Relaxed structures: AuInTe2

In AuInTe2, one In atom in 9 was replaced by Zr or Cd. All runs used one cell of 36 atoms, in which the atoms and the lattice relaxed.

Zr substituting for In in AuInTe2 (P3m1), 1 in 9, relaxed in PBEsol (VASP):
{"group": "R3m", "cell": {"a": 13.648, "c": 21.936}, "sites": [["Au", "9b", 0.1082, 0.5541, 0.9854], ["Au", "9b", 0.1106, 0.2212, 0.6534], ["Au", "9b", 0.1106, 0.2213, 0.9903], ["In", "3a", 0, 0, 0.5046], ["In", "3a", 0, 0, 0.8419], ["In", "18c", 0.0013, 0.3336, 0.8408], ["Te", "3a", 0, 0, 0.3085], ["Te", "3a", 0, 0, 0.6315], ["Te", "3a", 0, 0, 0.9684], ["Te", "9b", 0.1045, 0.2089, 0.1232], ["Te", "9b", 0.1098, 0.2196, 0.785], ["Te", "9b", 0.1099, 0.555, 0.1185], ["Te", "18c", 0.0016, 0.3348, 0.6352], ["Zr", "3a", 0, 0, 0.1833]]}

Cd substituting for In in AuInTe2 (P3m1), 1 in 9, relaxed in PBEsol (VASP):
{"group": "R3m", "cell": {"a": 13.56, "c": 22.153}, "sites": [["Au", "9b", 0.1104, 0.2207, 0.3217], ["Au", "9b", 0.1107, 0.5553, 0.656], ["Au", "9b", 0.1108, 0.5554, 0.3224], ["Cd", "3a", 0, 0, 0.1739], ["In", "3a", 0, 0, 0.509], ["In", "3a", 0, 0, 0.8431], ["In", "18c", 0.0005, 0.336, 0.842], ["Te", "3a", 0, 0, 0.2985], ["Te", "3a", 0, 0, 0.6349], ["Te", "3a", 0, 0, 0.9687], ["Te", "9b", 0.1101, 0.5551, 0.7857], ["Te", "9b", 0.1106, 0.5553, 0.4534], ["Te", "9b", 0.1106, 0.5553, 0.1196], ["Te", "18c", 0.0002, 0.3331, 0.3009]]}
